Relaxed structures: LaCrAs2

Films of LaCrAs2 with (11-20) faces were cut to different thicknesses. Each has the bulk's composition, and bare surfaces. Indices refer to the conventional cell of the ordered crystal (R-3m). The in-plane lattice was held at the bulk's, and all atoms relaxed.

LaCrAs2 (R-3m), spin-polarized, relaxed in PBEsol:
{"group": "R-3m", "cell": {"a": 4.015, "c": 17.943}, "sites": [["As", "6c", 0, 0, 0.2295], ["Cr", "3b", 0, 0, 0.5], ["La", "3a", 0, 0, 0]]}

LaCrAs2 (R-3m), spin-polarized, relaxed in r2SCAN+rVV10:
{"group": "R-3m", "cell": {"a": 4.058, "c": 18.455}, "sites": [["As", "6c", 0, 0, 0.2318], ["Cr", "3b", 0, 0, 0.5], ["La", "3a", 0, 0, 0]]}

The (11-20) surface of LaCrAs2 (R-3m), 4.0 Å film, spin-polarized, relaxed in r2SCAN:
8
Lattice="6.6197 0.0445 0 -2.5506 6.578 0 0 0 15.0078" pbc="T T F"
La -1.275 3.289 6.38
As 1.273 1.44 6.451
As 2.796 5.183 6.451
Cr 3.31 0.022 7.162
Cr 2.035 3.311 7.846
La 0 0 8.628
As 4.072 1.894 8.557
As -0.003 4.729 8.557

The (11-20) surface of LaCrAs2 (R-3m), 4.0 Å film, spin-polarized, relaxed in PBEsol:
8
Lattice="6.4143 0.0008 0 -2.5142 6.484 0 0 0 15.0078" pbc="T T F"
As 1.262 1.393 6.423
La -1.257 3.242 6.378
As 2.638 5.092 6.423
Cr 3.207 0 7.176
Cr 1.95 3.242 7.832
La 0 0 8.63
As 3.895 1.85 8.585
As 0.005 4.635 8.585

The (11-20) surface of LaCrAs2 (R-3m), 4.0 Å film, spin-polarized, relaxed in r2SCAN+rVV10:
8
Lattice="6.5828 0.0395 0 -2.5412 6.5536 0 0 0 15.0078" pbc="T T F"
As 1.266 1.428 6.444
La -1.271 3.277 6.374
As 2.775 5.165 6.444
Cr 3.291 0.02 7.161
Cr 2.021 3.297 7.846
La 0 0 8.634
As 4.046 1.888 8.564
As -0.004 4.705 8.564

The (11-20) surface of LaCrAs2 (R-3m), 6.0 Å film, spin-polarized, relaxed in r2SCAN:
12
Lattice="6.6197 0.0445 0 -2.5506 6.578 0 0 0 17.0156" pbc="T T F"
La -1.275 3.289 6.341
As 1.461 1.739 6.438
As 2.608 4.884 6.438
Cr 3.31 0.022 6.897
La 0 0 8.508
As 4.166 1.794 8.508
Cr 2.035 3.311 8.508
As -0.097 4.828 8.508
Cr 3.31 0.022 10.119
As 1.461 1.739 10.577
As 2.608 4.884 10.577
La -1.275 3.289 10.675

The (11-20) surface of LaCrAs2 (R-3m), 6.0 Å film, spin-polarized, relaxed in PBEsol:
12
Lattice="6.4143 0.0008 0 -2.5142 6.484 0 0 0 17.0156" pbc="T T F"
As 1.484 1.73 6.441
La -1.257 3.242 6.366
As 2.416 4.755 6.441
Cr 3.207 0 6.911
La 0 0 8.508
As 3.987 1.703 8.508
Cr 1.95 3.242 8.508
As -0.087 4.782 8.508
Cr 3.207 0 10.104
As 1.484 1.73 10.575
La -1.257 3.242 10.65
As 2.416 4.755 10.575

The (11-20) surface of LaCrAs2 (R-3m), 6.0 Å film, spin-polarized, relaxed in r2SCAN+rVV10:
12
Lattice="6.5828 0.0395 0 -2.5412 6.5536 0 0 0 17.0156" pbc="T T F"
La -1.271 3.277 6.335
As 1.458 1.735 6.437
As 2.584 4.858 6.437
Cr 3.291 0.02 6.896
La 0 0 8.508
As 4.142 1.784 8.508
Cr 2.021 3.297 8.508
As -0.1 4.809 8.508
Cr 3.291 0.02 10.119
As 1.458 1.735 10.579
As 2.584 4.858 10.579
La -1.271 3.277 10.681

The (11-20) surface of LaCrAs2 (R-3m), 8.0 Å film, spin-polarized, relaxed in r2SCAN:
16
Lattice="6.6197 0.0445 0 -2.5506 6.578 0 0 0 19.0234" pbc="T T F"
As 1.52 1.775 6.413
La -1.275 3.289 6.43
As 2.549 4.848 6.413
Cr 3.31 0.022 6.866
La 0 0 8.311
As 4.107 1.703 8.537
Cr 2.035 3.311 8.534
As -0.038 4.92 8.537
Cr 3.31 0.022 10.49
As 1.237 1.631 10.487
As 2.832 4.992 10.487
La -1.275 3.289 10.713
Cr 2.035 3.311 12.158
La 0 0 12.593
As 3.824 1.559 12.611
As 0.245 5.064 12.611

The (11-20) surface of LaCrAs2 (R-3m), 8.0 Å film, spin-polarized, relaxed in PBEsol:
16
Lattice="6.4143 0.0008 0 -2.5142 6.484 0 0 0 19.0234" pbc="T T F"
As 1.552 1.785 6.437
As 2.349 4.7 6.437
La -1.257 3.242 6.496
Cr 3.207 0 6.898
La 0 0 8.321
As 3.928 1.617 8.587
Cr 1.95 3.242 8.576
As -0.028 4.868 8.587
Cr 3.207 0 10.448
As 1.229 1.626 10.436
As 2.671 4.859 10.436
La -1.257 3.242 10.702
Cr 1.95 3.242 12.126
La 0 0 12.528
As 3.606 1.458 12.587
As 0.294 5.027 12.587

The (11-20) surface of LaCrAs2 (R-3m), 8.0 Å film, spin-polarized, relaxed in r2SCAN+rVV10:
16
Lattice="6.5828 0.0395 0 -2.5412 6.5536 0 0 0 19.0234" pbc="T T F"
As 1.518 1.774 6.414
La -1.271 3.277 6.433
As 2.524 4.819 6.414
Cr 3.291 0.02 6.864
La 0 0 8.312
As 4.081 1.691 8.544
Cr 2.021 3.297 8.542
As -0.039 4.902 8.544
Cr 3.291 0.02 10.481
As 1.231 1.625 10.479
As 2.81 4.968 10.479
La -1.271 3.277 10.712
Cr 2.021 3.297 12.16
La 0 0 12.591
As 3.795 1.542 12.609
As 0.247 5.051 12.609
